Li2Tl2STe2Se (C2)

Li2Tl2STe2Se was modelled from Li2In2STe3 (C2) by replacing In by Tl, then replacing 33.3% of the Te by Se in an ordered pattern.

How was it computed?
The geometry is from HSE06 (our DFT code, 420 eV cutoff) under symmetry constraints. Values from r2SCAN (our DFT code) and the machine-learned potential MACE-MPA-0+D3(BJ) follow a separate relaxation.

Computing times, on virtual CPUs of a shared AMD EPYC server
Method | k-points | One run
HSE06 (our DFT code) | 4×4×4 | 93 s on 2 CPUs
r2SCAN (our DFT code) | 5×5×5 | 96 s on 1 CPU
r2SCAN+D4 (VASP) | 5×5×5 | not given
HSEsol (our DFT code) | 3×3×3 | 80 s on 1 CPU
MACE-MPA-0+D3(BJ) | n/a | under 1 s on 1 CPU
One run is the wall time to compute the 8-atom cell from scratch, at fixed geometry with those k-points, plus any analysis of its bands, orbitals and charges, which differs between methods. Semilocal runs correct the energies, forces and stresses of HSE06 (our DFT code) and HSEsol (our DFT code) for a coarse k-mesh, and a single run's time leaves them out.

Spin-orbit coupling is left out of the properties listed below, though the crystal holds Te and Tl. The formation energy's elemental references include the S8 molecule.

What does the calculation predict?
Property | HSE06 | r2SCAN | MACE-MPA-0+D3(BJ)
Band gap (eV) | 1.52 | 1.08 | n/a
Formation energy (eV/atom) | −0.625 | −0.647 | −0.533
Volume per atom (Å³) | 29.36 | 29.58 | 28.33
Bulk modulus (GPa) | n/a | n/a | 31

In HSE06 the gap is direct. Local-orbital optB88-vdW in the program CP2K disagrees on the band gap, giving 0.59 eV. LDA in the program Quantum ESPRESSO disagrees on the band gap, giving 0.70 eV. mBEEF in the program VASP has no result, as its relaxation didn't settle in 14 steps.

What is known of its stability?
At 0 K, HSE06 finds no imaginary vibration at the zone centre. Its HSE06 energy of mixing from Li2Tl2STe3 and Li2Tl2SSe3 in the C2 structure is +6 meV/atom.

Where are the atoms?
The crystal is monoclinic (C2). Its primitive cell in extended XYZ format, in Å:
8
Lattice="-3.1539 -6.826 -0.0607 3.1539 -6.826 -0.0607 0 2.6029 5.4781" pbc="T T T"
Li -0.091 0.848 4.551
Li -0.091 -11.897 0.805
S -1.689 -5.525 2.678
Tl -0.202 -7.529 1.989
Tl -0.202 -3.52 3.368
Se 1.394 -6.826 -0.061
Te 1.4 -8.177 4.224
Te 1.4 -2.872 1.133